BiP3O4F4 (P1)

This crystal was derived from AsOF (Cc) by replacing 75% of the As by P in an ordered pattern, then replacing As by Bi.

Method
Our DFT code relaxed the cell in r2SCAN+D3(BJ), with our DFT code's soft PAW datasets, plane waves to 500 eV, Gaussian smearing of 0.02 eV. A copy was also relaxed with the hybrid HSE06+D3(BJ) (our DFT code).

Computing times, on virtual CPUs of a shared Intel Xeon server
Method | k-points | One run
r2SCAN+D3(BJ) (our DFT code) | 6×5×4 | 3 min on 2 CPUs
r2SCAN+D4 (our DFT code) | 6×5×4 | 3 min on 1 CPU
DD-PBE0+SOC (our DFT code) | 3×3×3 | 16 min on 2 CPUs
HSE06+D3(BJ) (our DFT code) | 4×3×3 | 3.7 min on 1 CPU
HSE06+D3(BJ) (VASP) | 3×3×3 | not given
One run is the wall time to compute the 12-atom cell from scratch, at fixed geometry with those k-points, plus any analysis of its bands, orbitals and charges, which differs between methods. One run of DD-PBE0+SOC (our DFT code) leaves out the run for its permittivity. Semilocal runs correct the energies, forces and stresses of HSE06+D3(BJ) (our DFT code) for a coarse k-mesh, and a single run's time leaves them out.

Spin-orbit coupling is left out of the properties listed below, though the crystal holds Bi. The formation energy's elemental references include orthorhombic P. HSE06+D3(BJ) (our DFT code): In tests on layered crystals, this functional made a layer's own lattice about 1% too small, and put the layers about 3% too close. The HSE06+D3(BJ) k-mesh is coarse, which can put its gap about 0.05 eV off.

Properties
Property | Method and value
Band gap (eV) | r2SCAN+D3(BJ) gives 3.65, HSE06+D3(BJ) gives 4.48
Formation energy (eV/atom) | r2SCAN+D3(BJ) gives −2.010, HSE06+D3(BJ) gives −1.927
Volume per atom (Å³) | r2SCAN+D3(BJ) gives 15.39, HSE06+D3(BJ) gives 15.51
Bulk modulus (GPa) | HSE06+D3(BJ) gives 19

In r2SCAN+D3(BJ) the gap is nearly direct; the valence edge is mainly P p, O p and P s. The machine-learned potential SevenNet-0+D3(BJ) has no result, as it relaxes the parent to another structure.

Stability
At 0 K, r2SCAN+D3(BJ) finds no imaginary vibration at the zone centre.

Structure
The crystal is triclinic (P1). Its primitive cell in extended XYZ format, in Å:
12
Lattice="2.5511 -4.44 -0.1059 4.8501 0.0505 4.8676 -4.4853 0.4367 4.311" pbc="T T T"
O 3.011 -3.944 1.265
O 2.852 -3.602 6.072
O -0.07 0.026 8.459
O 0.243 -0.488 4.118
F 2.792 -0.909 2.398
F 2.834 -0.509 7.046
F 6.129 -2.691 4.849
F 1.351 -2.983 4.213
P -1.819 -3.09 4.161
P 2.902 -3.428 4.427
P -0.101 -0.592 6.942
Bi -0.205 -1.517 2.324